GeSn4C (P3m1)

GeSn4C was built from GeSi4C (P3m1; itself made from Si by substitution) by replacing Si by Sn.

Structure relaxed by r2SCAN in the program VASP. Relaxed separately: PBEsol (Quantum ESPRESSO), the machine-learned potential PET-OMAD-S and LAK (VASP).

Computing times, on virtual CPUs of a shared server
Method | k-points | One run
r2SCAN (VASP) | 11×11×4 | not given
r2SCAN (GPAW) | 11×11×4 | 3.4 min on 8 CPUs
PBEsol (Quantum ESPRESSO) | 11×11×4 | not given
LAK (VASP) | 11×11×4 | not given
PET-OMAD-S | n/a | under 1 s on 1 CPU
One run is the wall time to compute the 6-atom cell from scratch, at fixed geometry with those k-points, plus any analysis of its bands, orbitals and charges, which differs between methods.

A machine-learned potential finds that this structure, once disturbed, distorts and gains at least 161 meV per atom. The density of states is a broadened average over interpolated bands, and can be 20% or more from the value at the Fermi level itself. The formation energy's elemental references include diamond-cubic C.

data_GeSn4C
_symmetry_space_group_name_H-M 'P3m1'
_symmetry_Int_Tables_number 156
_cell_length_a 4.175
_cell_length_b 4.175
_cell_length_c 10.537
_cell_angle_alpha 90
_cell_angle_beta 90
_cell_angle_gamma 120
loop_
_atom_site_label
_atom_site_fract_x
_atom_site_fract_y
_atom_site_fract_z
C1 0.6667 0.3333 0.3992
Sn1 0 0 0.7249
Sn2 0.3333 0.6667 0.8481
Sn3 0 0 0.4542
Sn4 0.3333 0.6667 0.114
Ge1 0.6667 0.3333 0.2096

Property | r2SCAN | PBEsol | PET-OMAD-S | LAK
Formation energy (eV/atom) | 0.535 | 0.526 | 0.495 | 0.575
Volume per atom (Å³) | 26.51 | 26.00 | 25.68 | 28.34
Bulk modulus (GPa) | n/a | n/a | 54 | n/a
Density of states at E_F (states/eV per atom) | 0.18 | 0.26 | n/a | 0.17

It has no band gap in r2SCAN.

At 0 K, PET-OMAD-S finds a vibration that is very soft or unstable. In r2SCAN it is unstable against its elements.